Triclinic Pb2CdSnTe4 from first principles

Pb2CdSnTe4 was built from Pb2CdSnTe4 (Cmmm; itself made from PbTe by substitution) by rearranging the Sn and Pb atoms into a pattern of space group P-1.

The geometry is from r2SCAN (VASP, 450 eV cutoff) under symmetry constraints. Single-point runs followed with BEEF-vdW (VASP). Values from PBEsol (VASP) and the machine-learned potential PET-OMat-S follow a separate relaxation.

Computing times, on virtual CPUs of a shared Intel Xeon server
Method | k-points | One run
r2SCAN (VASP) | 5×5×5 | not given
r2SCAN (GPAW) | 5×5×5 | 24 min on 8 CPUs
PBEsol (VASP) | 5×5×5 | not given
BEEF-vdW (VASP) | 5×5×5 | not given
PET-OMat-S | n/a | under 1 s on 1 CPU
One run is the wall time to compute the 16-atom cell from scratch, at fixed geometry with those k-points, plus any analysis of its bands, orbitals and charges, which differs between methods.

BEEF-vdW is a GGA with nonlocal correlation for dispersion forces, fitted with surface chemistry in mind. The density of states is a broadened average over interpolated bands, and can be 20% or more from the value at the Fermi level itself.

The crystal is triclinic, P-1 (No. 2), with a = 9.016 Å, b = 9.016 Å, c = 9.019 Å, α = 60.2°, β = 60.2°, γ = 60.2°. Its sites are Cd 1g (0, 1/2, 1/2), 1e (1/2, 1/2, 0); Sn 1b (0, 0, 1/2), 1h (1/2, 1/2, 1/2); Pb 1d (1/2, 0, 0), 1c (0, 1/2, 0), 1a (0, 0, 0), 1f (1/2, 0, 1/2); Te 2i (0.247, 0.262, 0.253), 2i (1/4, 0.736, 0.255), 2i (0.245, 0.260, 0.740), 2i (0.743, 0.257, 0.248).

Property | r2SCAN | PBEsol | PET-OMat-S | BEEF-vdW
Formation energy (eV/atom) | −0.406 | −0.310 | −0.343 | n/a
Volume per atom (Å³) | 32.55 | 31.23 | 33.19 | n/a
Bulk modulus (GPa) | n/a | n/a | 39 | n/a
Density of states within 0.4 eV of E_F (states/eV per atom) | 0.11 | 0.20 | n/a | 0.18

It has no band gap in r2SCAN. With 6×6×6 k-points in place of 5×5×5, r2SCAN gives a density of states within 0.4 eV of E_F of 0.13 states/eV per atom.

At 0 K, PET-OMat-S finds a vibration that is very soft or unstable. In r2SCAN another ordering, of space group Imma, lies 7 meV/atom lower.